Relaxed structures: CdHg2SeTe2

In CdHg2SeTe2, a fraction x of the Cd atoms was replaced by Zn. Every composition used one cell of 12 atoms with 2 of these sites, and the atoms and the lattice relaxed.

CdHg2SeTe2 (C2), relaxed in HSE06:
{"group": "C2", "cell": {"a": 7.706, "b": 4.935, "c": 10.368, "beta": 96.02}, "sites": [["Cd", "2a", 0, 0.3752, 0], ["Hg", "4c", 0.1313, 0.8448, 0.6641], ["Se", "2b", 0, 0.5147, 0.5], ["Te", "4c", 0.2452, 0.7103, 0.1617]]}

CdHg2SeTe2 (C2), relaxed in PBEsol:
{"group": "C2", "cell": {"a": 7.594, "b": 4.526, "c": 10.026, "beta": 92.68}, "sites": [["Cd", "2a", 0, 0.3876, 0], ["Hg", "4c", 0.1666, 0.8231, 0.6566], ["Se", "2b", 0, 0.4667, 0.5], ["Te", "4c", 0.2305, 0.7498, 0.1692]]}

ZnCdHg4Se2Te4 (C2), relaxed in PBEsol (doubtful: it relaxed to a cell whose proportions differ from the given one's by over 8%):
{"group": "C2", "cell": {"a": 20.827, "b": 4.548, "c": 7.447, "beta": 108.18}, "sites": [["Cd", "2a", 0, 0.3976, 0], ["Hg", "4c", 0.1693, 0.8153, 0.3378], ["Hg", "4c", 0.1712, 0.3275, 0.836], ["Se", "4c", 0.2483, 0.4636, 0.2463], ["Te", "4c", 0.0807, 0.7552, 0.8346], ["Te", "4c", 0.0813, 0.2352, 0.3596], ["Zn", "2b", 0, 0.9086, 0.5]]}

ZnCdHg4Se2Te4 (C2), relaxed in r2SCAN:
{"group": "C2", "cell": {"a": 21.108, "b": 4.805, "c": 7.498, "beta": 105.71}, "sites": [["Cd", "2a", 0, 0.3872, 0], ["Hg", "4c", 0.1671, 0.8299, 0.3133], ["Hg", "4c", 0.1696, 0.3479, 0.8073], ["Se", "4c", 0.2485, 0.4951, 0.2453], ["Te", "4c", 0.0785, 0.2074, 0.3483], ["Te", "4c", 0.0788, 0.7304, 0.8237], ["Zn", "2b", 0, 0.8916, 0.5]]}

ZnHg2SeTe2 (C2), relaxed in HSE06:
{"group": "C2", "cell": {"a": 7.279, "b": 4.942, "c": 10.172, "beta": 95.54}, "sites": [["Hg", "4c", 0.1347, 0.8439, 0.6676], ["Se", "2b", 0, 0.5107, 0.5], ["Te", "4c", 0.2456, 0.7057, 0.1498], ["Zn", "2a", 0, 0.39, 0]]}

ZnHg2SeTe2 (C2), relaxed in PBEsol (doubtful: it relaxed to a cell whose proportions differ from the given one's by over 8%):
{"group": "C2", "cell": {"a": 7.258, "b": 4.555, "c": 9.835, "beta": 92.78}, "sites": [["Hg", "4c", 0.1664, 0.8203, 0.6623], ["Se", "2b", 0, 0.4599, 0.5], ["Te", "4c", 0.2369, 0.7421, 0.1554], ["Zn", "2a", 0, 0.4154, 0]]}

ZnHg2SeTe2 (C2), relaxed in r2SCAN:
{"group": "C2", "cell": {"a": 7.265, "b": 4.812, "c": 10.122, "beta": 94.96}, "sites": [["Hg", "4c", 0.1429, 0.8377, 0.6655], ["Se", "2b", 0, 0.4918, 0.5], ["Te", "4c", 0.2445, 0.7165, 0.1511], ["Zn", "2a", 0, 0.3997, 0]]}
